Relaxed structures: YVSi2

Films of YVSi2 with (010) faces were cut to different thicknesses. Each has the bulk's composition, and bare surfaces. Indices refer to the conventional cell of the ordered crystal (Pmc21). The in-plane lattice was held at the bulk's, and all atoms relaxed.

The (010) surface of YVSi2 (Pmc21), 5.4 Å film, relaxed in PBE (Quantum ESPRESSO):
8
Lattice="6.8947 0 0 0 3.7589 0 0 0 17.1136" pbc="T T F"
Y 2.365 0 6.487
Si 0.029 1.879 6.509
Si 6.62 0 7.985
V 4.775 1.879 8.158
V 1.328 1.879 8.956
Si 3.173 0 9.129
Y 5.812 0 10.626
Si 3.477 1.879 10.605

The (010) surface of YVSi2 (Pmc21), 10.7 Å film, relaxed in PBE (Quantum ESPRESSO):
16
Lattice="6.8947 0 0 0 3.7589 0 0 0 22.4856" pbc="T T F"
Y 2.337 0 6.433
Si 0.041 1.879 6.52
Si 6.662 0 7.954
V 4.728 1.879 8.098
Si 3.12 0 9.046
V 1.299 1.879 9.162
Y 5.722 0 10.548
Si 3.67 1.879 10.455
Y 2.274 0 11.938
Si 0.222 1.879 12.031
V 4.747 1.879 13.324
Si 6.568 0 13.44
V 1.281 1.879 14.388
Si 3.215 0 14.531
Si 3.489 1.879 15.966
Y 5.784 0 16.053

The (010) surface of YVSi2 (Pmc21), 16.1 Å film, relaxed in PBE (Quantum ESPRESSO):
24
Lattice="6.8947 0 0 0 3.7589 0 0 0 27.8577" pbc="T T F"
Y 2.348 0 6.421
Si 0.051 1.879 6.511
Si 6.672 0 7.948
V 4.745 1.879 8.086
Si 3.14 0 9.033
V 1.315 1.879 9.146
Si 3.679 1.879 10.447
Y 5.727 0 10.549
Y 2.236 0 11.876
Si 0.21 1.879 12.063
V 4.684 1.879 13.31
Si 6.562 0 13.412
Si 3.115 0 14.446
V 1.237 1.879 14.548
Si 3.657 1.879 15.795
Y 5.683 0 15.982
Y 2.279 0 17.309
Si 0.232 1.879 17.411
V 4.762 1.879 18.711
Si 6.587 0 18.825
V 1.298 1.879 19.772
Si 3.225 0 19.909
Si 3.498 1.879 21.346
Y 5.795 0 21.436
